Relaxed structures: Cu2ZnSiTe4

In Cu2ZnSiTe4, one Zn atom in 5 was replaced by Sc or Zr. All runs used one cell of 40 atoms, in which the atoms and the lattice relaxed.

Cu2ZnSiTe4 (I-42m), relaxed in r2SCAN+D3(BJ) (our DFT code):
{"group": "I-42m", "cell": {"a": 5.938, "c": 11.835}, "sites": [["Cu", "4d", 0, 0.5, 0.25], ["Si", "2b", 0, 0, 0.5], ["Te", "8i", 0.2422, 0.2422, 0.3705], ["Zn", "2a", 0, 0, 0]]}

Sc substituting for Zn in Cu2ZnSiTe4 (I-42m), 1 in 5, relaxed in r2SCAN (our DFT code):
{"group": "I-4", "cell": {"a": 13.495, "c": 11.874}, "sites": [["Cu", "2c", 0, 0.5, 0.25], ["Cu", "2d", 0, 0.5, 0.75], ["Cu", "8g", 0.0988, 0.7983, 0.2511], ["Cu", "8g", 0.1021, 0.7991, 0.7485], ["Sc", "2a", 0, 0, 0], ["Si", "2b", 0, 0, 0.5], ["Si", "8g", 0.1008, 0.3055, 0.001], ["Te", "8g", 0.0463, 0.6507, 0.1299], ["Te", "8g", 0.0487, 0.1451, 0.3702], ["Te", "8g", 0.0509, 0.6491, 0.6297], ["Te", "8g", 0.0541, 0.1629, 0.866], ["Te", "8g", 0.2452, 0.2523, 0.1296], ["Zn", "8g", 0.1014, 0.2986, 0.4993]]}

Sc substituting for Zn in Cu2ZnSiTe4 (I-42m), 1 in 5, relaxed in PBEsol (our DFT code):
{"group": "I-4", "cell": {"a": 13.408, "c": 11.74}, "sites": [["Cu", "2c", 0, 0.5, 0.25], ["Cu", "2d", 0, 0.5, 0.75], ["Cu", "8g", 0.0987, 0.7985, 0.2509], ["Cu", "8g", 0.1021, 0.7991, 0.7488], ["Sc", "2a", 0, 0, 0], ["Si", "2b", 0, 0, 0.5], ["Si", "8g", 0.1008, 0.3057, 0.0013], ["Te", "8g", 0.0472, 0.6504, 0.1312], ["Te", "8g", 0.049, 0.1457, 0.3688], ["Te", "8g", 0.0501, 0.6494, 0.6311], ["Te", "8g", 0.0539, 0.1625, 0.8649], ["Te", "8g", 0.246, 0.2521, 0.131], ["Zn", "8g", 0.1014, 0.2984, 0.4993]]}

Sc substituting for Zn in Cu2ZnSiTe4 (I-42m), 1 in 5, relaxed in r2SCAN+D3(BJ) (our DFT code):
{"group": "I-4", "cell": {"a": 13.412, "c": 11.793}, "sites": [["Cu", "2c", 0, 0.5, 0.25], ["Cu", "2d", 0, 0.5, 0.75], ["Cu", "8g", 0.0988, 0.7984, 0.2509], ["Cu", "8g", 0.1022, 0.799, 0.7487], ["Sc", "2a", 0, 0, 0], ["Si", "2b", 0, 0, 0.5], ["Si", "8g", 0.1008, 0.3058, 0.0009], ["Te", "8g", 0.0466, 0.6506, 0.1299], ["Te", "8g", 0.0488, 0.1452, 0.37], ["Te", "8g", 0.0504, 0.6493, 0.6298], ["Te", "8g", 0.0541, 0.163, 0.8659], ["Te", "8g", 0.2453, 0.2524, 0.1297], ["Zn", "8g", 0.1016, 0.2984, 0.4993]]}

Sc substituting for Zn in Cu2ZnSiTe4 (I-42m), 1 in 5, relaxed in HSE06 (VASP):
{"group": "I-4", "cell": {"a": 13.515, "c": 11.917}, "sites": [["Cu", "2c", 0, 0.5, 0.25], ["Cu", "2d", 0, 0.5, 0.75], ["Cu", "8g", 0.0984, 0.7984, 0.2507], ["Cu", "8g", 0.1022, 0.7992, 0.7488], ["Sc", "2a", 0, 0, 0], ["Si", "2b", 0, 0, 0.5], ["Si", "8g", 0.1011, 0.3056, 0.0012], ["Te", "8g", 0.0447, 0.6511, 0.1283], ["Te", "8g", 0.0483, 0.1435, 0.3715], ["Te", "8g", 0.0523, 0.6488, 0.6284], ["Te", "8g", 0.0544, 0.1639, 0.8682], ["Te", "8g", 0.244, 0.253, 0.1285], ["Zn", "8g", 0.1013, 0.2986, 0.4993]]}

Zr substituting for Zn in Cu2ZnSiTe4 (I-42m), 1 in 5, spin-polarized, relaxed in r2SCAN (our DFT code):
{"group": "I-4", "cell": {"a": 13.49, "c": 11.873}, "sites": [["Cu", "2c", 0, 0.5, 0.25], ["Cu", "2d", 0, 0.5, 0.75], ["Cu", "8g", 0.0977, 0.797, 0.2513], ["Cu", "8g", 0.1028, 0.7992, 0.7479], ["Si", "2b", 0, 0, 0.5], ["Si", "8g", 0.1004, 0.3053, 0.9989], ["Te", "8g", 0.046, 0.6502, 0.1286], ["Te", "8g", 0.0487, 0.1451, 0.3715], ["Te", "8g", 0.0501, 0.6496, 0.6301], ["Te", "8g", 0.0532, 0.1592, 0.8646], ["Te", "8g", 0.2438, 0.2533, 0.1302], ["Zn", "8g", 0.1026, 0.2983, 0.5008], ["Zr", "2a", 0, 0, 0]]}

Zr substituting for Zn in Cu2ZnSiTe4 (I-42m), 1 in 5, spin-polarized, relaxed in PBEsol (our DFT code):
{"group": "I-4", "cell": {"a": 13.408, "c": 11.746}, "sites": [["Cu", "2c", 0, 0.5, 0.25], ["Cu", "2d", 0, 0.5, 0.75], ["Cu", "8g", 0.0977, 0.7972, 0.2512], ["Cu", "8g", 0.1026, 0.7992, 0.7478], ["Si", "2b", 0, 0, 0.5], ["Si", "8g", 0.1007, 0.3053, 0], ["Te", "8g", 0.0471, 0.6499, 0.1303], ["Te", "8g", 0.049, 0.146, 0.3699], ["Te", "8g", 0.0495, 0.6496, 0.6313], ["Te", "8g", 0.0532, 0.1591, 0.8636], ["Te", "8g", 0.2453, 0.2524, 0.1316], ["Zn", "8g", 0.1022, 0.2983, 0.5003], ["Zr", "2a", 0, 0, 0]]}

Zr substituting for Zn in Cu2ZnSiTe4 (I-42m), 1 in 5, spin-polarized, relaxed in r2SCAN+D3(BJ) (our DFT code):
{"group": "I-4", "cell": {"a": 13.418, "c": 11.792}, "sites": [["Cu", "2c", 0, 0.5, 0.25], ["Cu", "2d", 0, 0.5, 0.75], ["Cu", "8g", 0.0979, 0.7972, 0.2513], ["Cu", "8g", 0.1027, 0.799, 0.748], ["Si", "2b", 0, 0, 0.5], ["Si", "8g", 0.1006, 0.3058, 0.9999], ["Te", "8g", 0.0466, 0.6501, 0.1292], ["Te", "8g", 0.0489, 0.1454, 0.3709], ["Te", "8g", 0.0498, 0.6495, 0.63], ["Te", "8g", 0.0535, 0.1604, 0.8645], ["Te", "8g", 0.2446, 0.2528, 0.1302], ["Zn", "8g", 0.1023, 0.2982, 0.5002], ["Zr", "2a", 0, 0, 0]]}
